Relaxed structures: Zr2InGa2

In Zr2InGa2, one Ga atom in 12 was replaced by Al, Ge or Pb. All runs used one cell of 30 atoms, in which the atoms and the lattice relaxed.

Al substituting for Ga in Zr2InGa2 (P4/mbm), 1 in 12, relaxed in r2SCAN:
{"group": "Amm2", "cell": {"a": 11.996, "b": 9.842, "c": 9.858}, "sites": [["Al", "2a", 0, 0, 0.8766], ["Ga", "2a", 0, 0, 0.1236], ["Ga", "4c", 0.3332, 0, 0.1235], ["Ga", "4c", 0.3334, 0, 0.8769], ["Ga", "4d", 0, 0.1235, 0.5004], ["Ga", "8f", 0.3338, 0.1234, 0.4997], ["In", "4d", 0, 0.249, 0.7506], ["In", "8f", 0.3334, 0.2499, 0.2499], ["Zr", "2b", 0.5, 0, 0.3229], ["Zr", "2b", 0.5, 0, 0.6768], ["Zr", "4c", 0.1664, 0, 0.3238], ["Zr", "4c", 0.1679, 0, 0.6757], ["Zr", "4e", 0.5, 0.1764, 0.0002], ["Zr", "8f", 0.1669, 0.177, 0.9999]]}

Al substituting for Ga in Zr2InGa2 (P4/mbm), 1 in 12, relaxed in PBEsol:
{"group": "Amm2", "cell": {"a": 11.848, "b": 9.784, "c": 9.799}, "sites": [["Al", "2a", 0, 0, 0.876], ["Ga", "2a", 0, 0, 0.1237], ["Ga", "4c", 0.3332, 0, 0.1238], ["Ga", "4c", 0.3333, 0, 0.8766], ["Ga", "4d", 0, 0.1238, 0.5004], ["Ga", "8f", 0.3339, 0.1237, 0.4997], ["In", "4d", 0, 0.2493, 0.7505], ["In", "8f", 0.3334, 0.2499, 0.2499], ["Zr", "2b", 0.5, 0, 0.3234], ["Zr", "2b", 0.5, 0, 0.6763], ["Zr", "4c", 0.1665, 0, 0.3244], ["Zr", "4c", 0.1681, 0, 0.6749], ["Zr", "4e", 0.5, 0.1758, 0.0002], ["Zr", "8f", 0.167, 0.1766, 0.0001]]}

Ge substituting for Ga in Zr2InGa2 (P4/mbm), 1 in 12, relaxed in r2SCAN:
{"group": "Amm2", "cell": {"a": 11.974, "b": 9.874, "c": 9.817}, "sites": [["Ga", "2a", 0, 0, 0.1253], ["Ga", "4c", 0.3333, 0, 0.1234], ["Ga", "4c", 0.3334, 0, 0.8761], ["Ga", "4d", 0, 0.1232, 0.4998], ["Ga", "8f", 0.3328, 0.1233, 0.5005], ["Ge", "2a", 0, 0, 0.8768], ["In", "4d", 0, 0.2461, 0.2484], ["In", "8f", 0.333, 0.25, 0.25], ["Zr", "2b", 0.5, 0, 0.3234], ["Zr", "2b", 0.5, 0, 0.6764], ["Zr", "4c", 0.1651, 0, 0.6781], ["Zr", "4c", 0.1673, 0, 0.3234], ["Zr", "4e", 0.5, 0.177, 0.0003], ["Zr", "8f", 0.1662, 0.1765, 0.9993]]}

Ge substituting for Ga in Zr2InGa2 (P4/mbm), 1 in 12, relaxed in PBEsol:
{"group": "Amm2", "cell": {"a": 11.843, "b": 9.807, "c": 9.755}, "sites": [["Ga", "2a", 0, 0, 0.1258], ["Ga", "4c", 0.3333, 0, 0.1237], ["Ga", "4c", 0.3335, 0, 0.8758], ["Ga", "4d", 0, 0.1235, 0.4997], ["Ga", "8f", 0.3327, 0.1237, 0.5005], ["Ge", "2a", 0, 0, 0.8766], ["In", "4d", 0, 0.2464, 0.2484], ["In", "8f", 0.333, 0.2499, 0.25], ["Zr", "2b", 0.5, 0, 0.324], ["Zr", "2b", 0.5, 0, 0.6758], ["Zr", "4c", 0.1651, 0, 0.6777], ["Zr", "4c", 0.1673, 0, 0.324], ["Zr", "4e", 0.5, 0.1765, 0.0003], ["Zr", "8f", 0.1661, 0.1758, 0.9991]]}

Pb substituting for Ga in Zr2InGa2 (P4/mbm), 1 in 12, relaxed in r2SCAN:
{"group": "Amm2", "cell": {"a": 12.056, "b": 9.936, "c": 9.906}, "sites": [["Ga", "2a", 0, 0, 0.1337], ["Ga", "4c", 0.3328, 0, 0.8769], ["Ga", "4c", 0.3339, 0, 0.1234], ["Ga", "4d", 0, 0.1233, 0.501], ["Ga", "8f", 0.3384, 0.1233, 0.4985], ["In", "4d", 0, 0.2393, 0.2466], ["In", "8f", 0.3348, 0.2493, 0.7503], ["Pb", "2a", 0, 0, 0.8716], ["Zr", "2b", 0.5, 0, 0.3208], ["Zr", "2b", 0.5, 0, 0.6794], ["Zr", "4c", 0.1709, 0, 0.3251], ["Zr", "4c", 0.1751, 0, 0.6674], ["Zr", "4e", 0.5, 0.1744, 0.9987], ["Zr", "8f", 0.1722, 0.1821, 0.0052]]}

Pb substituting for Ga in Zr2InGa2 (P4/mbm), 1 in 12, relaxed in PBEsol:
{"group": "Amm2", "cell": {"a": 11.921, "b": 9.871, "c": 9.84}, "sites": [["Ga", "2a", 0, 0, 0.1339], ["Ga", "4c", 0.3327, 0, 0.8766], ["Ga", "4c", 0.3339, 0, 0.1237], ["Ga", "4d", 0, 0.1236, 0.5009], ["Ga", "8f", 0.3384, 0.1236, 0.4985], ["In", "4d", 0, 0.2397, 0.2466], ["In", "8f", 0.3348, 0.2493, 0.7503], ["Pb", "2a", 0, 0, 0.8716], ["Zr", "2b", 0.5, 0, 0.3214], ["Zr", "2b", 0.5, 0, 0.6787], ["Zr", "4c", 0.1708, 0, 0.3259], ["Zr", "4c", 0.1748, 0, 0.6668], ["Zr", "4e", 0.5, 0.1739, 0.9988], ["Zr", "8f", 0.1721, 0.1813, 0.0052]]}
